Computed properties of Ni3Al2Si (P4/mmm)

This crystal was built from Co3Al2Si (P4/mmm) by replacing Co by Ni.

How was it computed?
Structure relaxed by r2SCAN in a DFT program. Relaxed separately: the hybrid HSE12, PBEsol and the machine-learned potential SevenNet-0.

Computing times, on virtual CPUs of a shared Intel Xeon server
Method | k-points | One run
r2SCAN | 14×14×5 | 2.1 min on 1 CPU
PBEsol | 14×14×5 | 57 s on 1 CPU
r2SCAN (second run) | 14×14×5 | 87 s on 1 CPU
HSE12 | 11×11×4 | 1.9 min on 4 CPUs
SevenNet-0 | n/a | 1.3 s on 1 CPU
PBEsol+DMFT (w2dynamics) | 18×18×6 | not given
One run is the wall time to compute the 6-atom cell from scratch, at fixed geometry with those k-points, plus any analysis of its bands, orbitals and charges, which differs between methods. DMFT's k-points and times are for primitive cells, which can have fewer atoms, and one run covers its bands and all the iterations of its loop.

The properties listed below are for a state with no moment on Ni. HSE12 tends to make a metal's bands too wide and its moments too large, so a GGA is often nearer to measurement. HSE12 is a refit of the screened hybrid HSE06, with more exact exchange. The density of states is a broadened average over interpolated bands, and can be 20% or more from the value at the Fermi level itself.

Where are the atoms?
The crystal is tetragonal (P4/mmm). Its primitive cell in extended XYZ format, in Å:
6
Lattice="2.8402 0 0 0 2.8402 0 0 0 8.4963" pbc="T T T"
Al 1.42 1.42 1.429
Al 1.42 1.42 7.068
Si 1.42 1.42 4.248
Ni 0 0 0
Ni 0 0 2.966
Ni 0 0 5.53

What is known of its stability?
At 0 K, r2SCAN finds no imaginary vibration at the zone centre.

What does the calculation predict?
Property | r2SCAN | HSE12 | PBEsol | SevenNet-0
Formation energy (eV/atom) | −0.585 | n/a | −0.623 | −0.583
Volume per atom (Å³) | 11.42 | 11.37 | 11.43 | 11.89
Bulk modulus (GPa) | n/a | n/a | 184 | 186
Density of states at E_F (states/eV per atom) | 0.32 | 0.23 | 0.34 | n/a
Shear modulus (GPa) | n/a | n/a | 73 | 33
Debye temperature from elasticity (K) | n/a | n/a | 508 | 346
Highest phonon at Γ (cm⁻¹) | 363 | n/a | 359 | 313

It has no band gap in r2SCAN, and the states at the Fermi level are mainly Ni d and Al p. It has none in HSE12 either. Dynamical mean-field theory (PBEsol+DMFT in w2dynamics; U = 8.5 eV and J = 0.93 eV on Ni d) describes the paramagnet at 600 K. Such results depend on U and J. The paramagnet is a Fermi liquid. It has a mass enhancement of 1.1 and no large unscreened d moment.